Relaxed structures: Rb3ReH6

In Rb3ReH6, every Re atom was replaced by Mn or Tc. Each began in the structure of Rb3ReH6, and the atoms and the lattice relaxed within its symmetry.

Rb3ReH6 (Fm-3m), spin-polarized, relaxed in BLYP (VASP):
{"group": "Fm-3m", "cell": {"a": 9.123}, "sites": [["H", "24e", 0, 0, 0.3022], ["Rb", "4a", 0, 0, 0], ["Rb", "8c", 0.25, 0.25, 0.25], ["Re", "4b", 0, 0, 0.5]]}

Rb3ReH6 (Fm-3m), spin-polarized, relaxed in AM05 (SIESTA):
{"group": "Fm-3m", "cell": {"a": 8.898}, "sites": [["H", "24e", 0, 0, 0.3004], ["Rb", "4a", 0, 0, 0], ["Rb", "8c", 0.25, 0.25, 0.25], ["Re", "4b", 0, 0, 0.5]]}

Rb3MnH6 (Fm-3m), spin-polarized, relaxed in PBEsol (Quantum ESPRESSO):
{"group": "Fm-3m", "cell": {"a": 8.598}, "sites": [["H", "24e", 0, 0, 0.3075], ["Mn", "4b", 0, 0, 0.5], ["Rb", "4a", 0, 0, 0], ["Rb", "8c", 0.25, 0.25, 0.25]]}

Rb3MnH6 (Fm-3m), spin-polarized, relaxed in BLYP (VASP):
{"group": "Fm-3m", "cell": {"a": 8.932}, "sites": [["H", "24e", 0, 0, 0.3106], ["Mn", "4b", 0, 0, 0.5], ["Rb", "4a", 0, 0, 0], ["Rb", "8c", 0.25, 0.25, 0.25]]}

Rb3TcH6 (Fm-3m), relaxed in PBEsol (Quantum ESPRESSO):
{"group": "Fm-3m", "cell": {"a": 8.802}, "sites": [["H", "24e", 0, 0, 0.299], ["Rb", "4a", 0, 0, 0], ["Rb", "8c", 0.25, 0.25, 0.25], ["Tc", "4b", 0, 0, 0.5]]}

Rb3TcH6 (Fm-3m), relaxed in BLYP (VASP):
{"group": "Fm-3m", "cell": {"a": 9.131}, "sites": [["H", "24e", 0, 0, 0.3027], ["Rb", "4a", 0, 0, 0], ["Rb", "8c", 0.25, 0.25, 0.25], ["Tc", "4b", 0, 0, 0.5]]}

Rb3TcH6 (Fm-3m), relaxed in AM05 (SIESTA):
{"group": "Fm-3m", "cell": {"a": 8.907}, "sites": [["H", "24e", 0, 0, 0.3005], ["Rb", "4a", 0, 0, 0], ["Rb", "8c", 0.25, 0.25, 0.25], ["Tc", "4b", 0, 0, 0.5]]}
